Relaxed structures: WMo2Se4Te2

A uniaxial stress strained WMo2Se4Te2 along [11-20]. Positive strain is tensile. The atoms and the rest of the lattice relaxed, so that the only stress is the imposed one.

WMo2Se4Te2 (P3m1), unstable to distortion according to a learned potential, relaxed in HSE06+D3 (VASP):
{"group": "P3m1", "cell": {"a": 3.334, "c": 20.784}, "sites": [["Mo", "1a", 0, 0, 0.3433], ["Mo", "1b", "1/3", "2/3", 0.6719], ["Se", "1b", "1/3", "2/3", 0.0807], ["Se", "1b", "1/3", "2/3", 0.265], ["Se", "1b", "1/3", "2/3", 0.4218], ["Se", "1b", "1/3", "2/3", 0.9229], ["Te", "1a", 0, 0, 0.5828], ["Te", "1a", 0, 0, 0.761], ["W", "1a", 0, 0, 0.0018]]}

WMo2Se4Te2 (P3m1), unstable to distortion according to a learned potential, relaxed in r2SCAN+D3(BJ) (VASP):
{"group": "P3m1", "cell": {"a": 3.372, "c": 20.73}, "sites": [["Mo", "1a", 0, 0, 0.3429], ["Mo", "1b", "1/3", "2/3", 0.6719], ["Se", "1b", "1/3", "2/3", 0.0814], ["Se", "1b", "1/3", "2/3", 0.2641], ["Se", "1b", "1/3", "2/3", 0.4218], ["Se", "1b", "1/3", "2/3", 0.9231], ["Te", "1a", 0, 0, 0.5822], ["Te", "1a", 0, 0, 0.7616], ["W", "1a", 0, 0, 0.0023]]}

WMo2Se4Te2 (P3m1), +1.2% uniaxial strain along [11-20], relaxed in HSE06+D3 (VASP):
{"group": "Cm", "cell": {"a": 5.76, "b": 3.374, "c": 20.747, "beta": 90.0}, "sites": [["Mo", "2a", 0.3329, 0, 0.6719], ["Mo", "2a", 0.5, 0.5, 0.3434], ["Se", "2a", 0.3341, 0, 0.2651], ["Se", "2a", 0.3342, 0, 0.4217], ["Se", "2a", 0.3342, 0, 0.923], ["Se", "2a", 0.3343, 0, 0.0805], ["Te", "2a", 0.4985, 0.5, 0.5829], ["Te", "2a", 0.4985, 0.5, 0.7609], ["W", "2a", 0, 0, 0.0018]]}

WMo2Se4Te2 (P3m1), +1.2% uniaxial strain along [11-20], relaxed in rev-vdW-DF2 (VASP):
{"group": "Cm", "cell": {"a": 5.83, "b": 3.415, "c": 20.711, "beta": 90.0}, "sites": [["Mo", "2a", 0.3333, 0, 0.6718], ["Mo", "2a", 0.4998, 0.5, 0.3436], ["Se", "2a", 0.3341, 0, 0.2641], ["Se", "2a", 0.3341, 0, 0.9216], ["Se", "2a", 0.3341, 0, 0.0815], ["Se", "2a", 0.3341, 0, 0.4233], ["Te", "2a", 0.4987, 0.5, 0.5815], ["Te", "2a", 0.4987, 0.5, 0.7622], ["W", "2a", 0.4998, 0.5, 0.0016]]}

WMo2Se4Te2 (P3m1), +1.2% uniaxial strain along [11-20], relaxed in r2SCAN+D3(BJ) (VASP):
{"group": "Cm", "cell": {"a": 5.825, "b": 3.413, "c": 20.69, "beta": 90.0}, "sites": [["Mo", "2a", 0.0001, 0, 0.343], ["Mo", "2a", 0.3328, 0, 0.6719], ["Se", "2a", 0.3343, 0, 0.2642], ["Se", "2a", 0.3343, 0, 0.4218], ["Se", "2a", 0.3343, 0, 0.9231], ["Se", "2a", 0.3343, 0, 0.0812], ["Te", "2a", 0.4983, 0.5, 0.5824], ["Te", "2a", 0.4983, 0.5, 0.7614], ["W", "2a", 0.0001, 0, 0.0022]]}

WMo2Se4Te2 (P3m1), +2.4% uniaxial strain along [11-20], relaxed in HSE06+D3 (VASP):
{"group": "Cm", "cell": {"a": 5.744, "b": 3.414, "c": 20.728, "beta": 90.49}, "sites": [["Mo", "2a", 0.3327, 0, 0.6719], ["Mo", "2a", 0.4925, 0.5, 0.3433], ["Se", "2a", 0.3251, 0, 0.2652], ["Se", "2a", 0.33, 0, 0.4215], ["Se", "2a", 0.3399, 0, 0.9232], ["Se", "2a", 0.3448, 0, 0.0804], ["Te", "2a", 0.4945, 0.5, 0.5831], ["Te", "2a", 0.4999, 0.5, 0.7606], ["W", "2a", 0.0073, 0, 0.0019]]}

WMo2Se4Te2 (P3m1), +2.4% uniaxial strain along [11-20], relaxed in rev-vdW-DF2 (VASP):
{"group": "Cm", "cell": {"a": 5.814, "b": 3.456, "c": 20.663, "beta": 90.14}, "sites": [["Mo", "2a", 0.3321, 0, 0.6718], ["Mo", "2a", 0.4982, 0.5, 0.3437], ["Se", "2a", 0.3327, 0, 0.2643], ["Se", "2a", 0.3341, 0, 0.4233], ["Se", "2a", 0.3368, 0, 0.9216], ["Se", "2a", 0.3382, 0, 0.0813], ["Te", "2a", 0.4954, 0.5, 0.5816], ["Te", "2a", 0.4969, 0.5, 0.7621], ["W", "2a", 0.0022, 0, 0.0015]]}

WMo2Se4Te2 (P3m1), +2.4% uniaxial strain along [11-20], relaxed in r2SCAN+D3(BJ) (VASP):
{"group": "Cm", "cell": {"a": 5.809, "b": 3.453, "c": 20.673, "beta": 90.41}, "sites": [["Mo", "2a", 0.3324, 0, 0.6719], ["Mo", "2a", 0.4946, 0.5, 0.343], ["Se", "2a", 0.3275, 0, 0.2644], ["Se", "2a", 0.3316, 0, 0.4216], ["Se", "2a", 0.3386, 0, 0.9233], ["Se", "2a", 0.3428, 0, 0.081], ["Te", "2a", 0.4945, 0.5, 0.5826], ["Te", "2a", 0.499, 0.5, 0.7612], ["W", "2a", 0.0056, 0, 0.0022]]}

WMo2Se4Te2 (P3m1), +3.6% uniaxial strain along [11-20], relaxed in HSE06+D3 (VASP):
{"group": "Cm", "cell": {"a": 5.728, "b": 3.454, "c": 20.715, "beta": 90.78}, "sites": [["Mo", "2a", 0.3325, 0, 0.6719], ["Mo", "2a", 0.488, 0.5, 0.3434], ["Se", "2a", 0.32, 0, 0.2654], ["Se", "2a", 0.3277, 0, 0.4214], ["Se", "2a", 0.3437, 0, 0.9234], ["Se", "2a", 0.3515, 0, 0.0802], ["Te", "2a", 0.0001, 0, 0.7604], ["Te", "2a", 0.4916, 0.5, 0.5834], ["W", "2a", 0.0116, 0, 0.0018]]}

WMo2Se4Te2 (P3m1), +3.6% uniaxial strain along [11-20], relaxed in rev-vdW-DF2 (VASP):
{"group": "Cm", "cell": {"a": 5.797, "b": 3.496, "c": 20.62, "beta": 90.17}, "sites": [["Mo", "2a", 0.331, 0, 0.6718], ["Mo", "2a", 0.4981, 0.5, 0.3438], ["Se", "2a", 0.3335, 0, 0.2644], ["Se", "2a", 0.3352, 0, 0.4233], ["Se", "2a", 0.3383, 0, 0.9216], ["Se", "2a", 0.34, 0, 0.0812], ["Te", "2a", 0.493, 0.5, 0.5817], ["Te", "2a", 0.4948, 0.5, 0.762], ["W", "2a", 0.0028, 0, 0.0014]]}

WMo2Se4Te2 (P3m1), +3.6% uniaxial strain along [11-20], relaxed in r2SCAN+D3(BJ) (VASP):
{"group": "Cm", "cell": {"a": 5.791, "b": 3.494, "c": 20.638, "beta": 90.52}, "sites": [["Mo", "2a", 0.3317, 0, 0.6719], ["Mo", "2a", 0.4935, 0.5, 0.3431], ["Se", "2a", 0.3269, 0, 0.2646], ["Se", "2a", 0.3319, 0, 0.4216], ["Se", "2a", 0.3405, 0, 0.9233], ["Se", "2a", 0.3456, 0, 0.0808], ["Te", "2a", 0.492, 0.5, 0.5827], ["Te", "2a", 0.4976, 0.5, 0.761], ["W", "2a", 0.007, 0, 0.0021]]}

WMo2Se4Te2 (P3m1), +3.6% uniaxial strain along [11-20], other dimensions held, relaxed in HSE06+D3 (VASP):
{"group": "Cm", "cell": {"a": 5.774, "b": 3.454, "c": 20.778, "beta": 90.0}, "sites": [["Mo", "2a", 0.3322, 0, 0.6719], ["Mo", "2a", 0.5, 0.5, 0.3438], ["Se", "2a", 0.3353, 0, 0.4213], ["Se", "2a", 0.3353, 0, 0.2662], ["Se", "2a", 0.3356, 0, 0.9234], ["Se", "2a", 0.3357, 0, 0.0793], ["Te", "2a", 0.4961, 0.5, 0.5839], ["Te", "2a", 0.4961, 0.5, 0.7599], ["W", "2a", 0.0002, 0, 0.0014]]}

WMo2Se4Te2 (P3m1), +3.6% uniaxial strain along [11-20], other dimensions held, relaxed in rev-vdW-DF2 (VASP):
{"group": "Cm", "cell": {"a": 5.845, "b": 3.496, "c": 20.748, "beta": 90.0}, "sites": [["Mo", "2a", 0.0002, 0, 0.3443], ["Mo", "2a", 0.3317, 0, 0.6718], ["Se", "2a", 0.3358, 0, 0.4231], ["Se", "2a", 0.3358, 0, 0.2656], ["Se", "2a", 0.3361, 0, 0.9218], ["Se", "2a", 0.3361, 0, 0.08], ["Te", "2a", 0.4953, 0.5, 0.5824], ["Te", "2a", 0.4953, 0.5, 0.7612], ["W", "2a", 0.0004, 0, 0.001]]}

WMo2Se4Te2 (P3m1), +3.6% uniaxial strain along [11-20], other dimensions held, relaxed in r2SCAN+D3(BJ) (VASP):
{"group": "Cm", "cell": {"a": 5.841, "b": 3.494, "c": 20.73, "beta": 90.0}, "sites": [["Mo", "2a", 0.0003, 0, 0.3436], ["Mo", "2a", 0.3317, 0, 0.6719], ["Se", "2a", 0.3357, 0, 0.4217], ["Se", "2a", 0.3357, 0, 0.2657], ["Se", "2a", 0.3359, 0, 0.9233], ["Se", "2a", 0.336, 0, 0.0797], ["Te", "2a", 0.4955, 0.5, 0.5833], ["Te", "2a", 0.4955, 0.5, 0.7604], ["W", "2a", 0.0005, 0, 0.0016]]}
